Relaxed structures: TaSe2

In TaSe2, one Ta atom in 8 (site 1 of 2) was replaced by Sr, Pt or Au. All runs used one cell of 24 atoms, in which the atoms and the lattice relaxed.

Sr substituting for Ta (site 1 of 2) in TaSe2 (R3m), 1 in 8, relaxed in r2SCAN+D3(BJ):
{"group": "R3m", "cell": {"a": 7.148, "c": 37.665}, "sites": [["Se", "3a", 0, 0, 0.2907], ["Se", "3a", 0, 0, 0.459], ["Se", "3a", 0, 0, 0.5416], ["Se", "3a", 0, 0, 0.7085], ["Se", "9b", 0.003, 0.5015, 0.544], ["Se", "9b", 0.004, 0.502, 0.457], ["Se", "9b", 0.0316, 0.5158, 0.2892], ["Se", "9b", 0.183, 0.366, 0.0436], ["Sr", "3a", 0, 0, 0.9999], ["Ta", "3a", 0, 0, 0.8341], ["Ta", "9b", 0.0002, 0.5001, 0.9996], ["Ta", "9b", 0.0154, 0.5077, 0.8338]]}

Sr substituting for Ta (site 1 of 2) in TaSe2 (R3m), 1 in 8, relaxed in rVV10:
{"group": "R3m", "cell": {"a": 7.247, "c": 37.827}, "sites": [["Se", "3a", 0, 0, 0.2908], ["Se", "3a", 0, 0, 0.4579], ["Se", "3a", 0, 0, 0.5415], ["Se", "3a", 0, 0, 0.71], ["Se", "9b", 0.0322, 0.5161, 0.289], ["Se", "9b", 0.168, 0.336, 0.7886], ["Se", "9b", 0.1686, 0.3372, 0.877], ["Se", "9b", 0.182, 0.3641, 0.0449], ["Sr", "3a", 0, 0, 0.0001], ["Ta", "3a", 0, 0, 0.1658], ["Ta", "9b", 0.1668, 0.3335, 0.3338], ["Ta", "9b", 0.1744, 0.3489, 0.4995]]}

Pt substituting for Ta (site 1 of 2) in TaSe2 (R3m), 1 in 8, relaxed in r2SCAN+D3(BJ):
24
Lattice="6.9462 -0.0086 -0.0024 3.4656 6.0206 -0.0038 -3.4748 -2.009 12.5645" pbc="T T T"
Ta 3.616 0.041 0.02
Pt 6.749 0.306 0.01
Ta 8.549 2.885 -0.003
Ta 5.217 2.954 0.006
Se 3.406 4.191 1.406
Se 1.718 0.986 1.62
Se 6.951 3.986 1.632
Se 5.062 1.135 1.792
Se 6.966 1.967 4.642
Se 5.239 4.948 4.637
Se 8.677 4.949 4.633
Se 3.488 1.951 4.714
Ta 1.677 0.903 6.304
Ta 5.308 0.896 6.307
Ta 3.481 4.05 6.298
Ta 6.964 3.954 6.312
Se 3.492 1.954 7.887
Se -1.727 -1.064 7.974
Se 1.767 -1.072 7.964
Se 0.024 1.969 7.973
Se 3.402 0.17 10.795
Se -0.013 -0.038 10.943
Se 5.202 2.994 10.964
Se 1.583 3.135 11.177

Pt substituting for Ta (site 1 of 2) in TaSe2 (R3m), 1 in 8, relaxed in rVV10:
24
Lattice="7.0523 -0.0092 -0.0036 3.5182 6.1136 -0.0084 -3.53 -2.0482 12.667" pbc="T T T"
Ta 3.688 0.045 0.009
Pt 6.838 0.333 0.007
Ta 8.67 2.916 -0.001
Ta 5.299 2.993 0
Se 3.452 4.248 1.426
Se 1.757 1.007 1.657
Se 7.053 4.054 1.658
Se 5.117 1.167 1.836
Se 8.811 5.016 4.648
Se 3.541 1.972 4.741
Se 7.074 1.987 4.661
Se 5.319 5.015 4.651
Ta 3.536 4.108 6.347
Ta 1.702 0.904 6.357
Ta 5.391 0.899 6.36
Ta 7.07 4.008 6.362
Se 3.547 1.977 7.962
Se -1.751 -1.09 8.062
Se 1.795 -1.097 8.051
Se 0.027 1.992 8.056
Se 3.451 0.191 10.845
Se -0.019 -0.042 11.008
Se 5.268 3.023 11.019
Se 1.615 3.174 11.247

Au substituting for Ta (site 1 of 2) in TaSe2 (R3m), 1 in 8, relaxed in r2SCAN+D3(BJ):
24
Lattice="7.0259 0.0025 0.0034 3.5151 6.0298 0.015 -3.5075 -1.9838 12.6314" pbc="T T T"
Au 0.418 0.004 0.001
Ta 5.178 3.124 0.011
Se 5.32 0.981 1.441
Se 3.462 3.987 1.616
Se 6.949 4.011 1.621
Se 2.003 1.153 1.791
Se 6.976 2.047 4.671
Se 5.235 5.031 4.683
Se 8.708 5.032 4.687
Se 3.464 2.028 4.76
Ta 1.621 0.977 6.336
Ta 5.301 0.983 6.332
Ta 3.464 4.125 6.342
Ta 6.967 4.032 6.351
Se 3.463 2.015 7.908
Se -1.831 -1.003 7.982
Se 1.713 -1.006 7.993
Se -0.055 2.036 8.001
Se 1.993 2.903 10.841
Se -0.071 0.036 11.002
Se 3.467 0.055 11.016
Se 5.324 3.064 11.186
Ta 5.184 0.928 12.614
Ta 3.449 4.048 12.634

Au substituting for Ta (site 1 of 2) in TaSe2 (R3m), 1 in 8, relaxed in rVV10:
24
Lattice="7.1307 0.0007 -0.001 3.5659 6.1213 0.0123 -3.5673 -2.0144 12.7126" pbc="T T T"
Ta 5.248 3.188 0.014
Se 5.402 1 1.46
Se 7.059 4.071 1.647
Se 3.51 4.026 1.659
Se 2.047 1.175 1.836
Se 7.07 2.075 4.675
Se 5.301 5.106 4.689
Se 8.829 5.107 4.687
Se 3.506 2.057 4.772
Ta 1.635 0.991 6.377
Ta 5.374 0.992 6.369
Ta 7.065 4.093 6.388
Ta 3.502 4.189 6.379
Se 3.508 2.045 7.971
Se -1.864 -1.017 8.059
Se 1.729 -1.023 8.063
Se -0.065 2.067 8.073
Se 2.035 2.936 10.868
Se -0.075 0.036 11.046
Se 3.506 0.076 11.045
Se 5.402 3.108 11.24
Au -3.123 -2.013 12.711
Ta 5.248 0.922 12.682
Ta 3.487 4.109 12.708
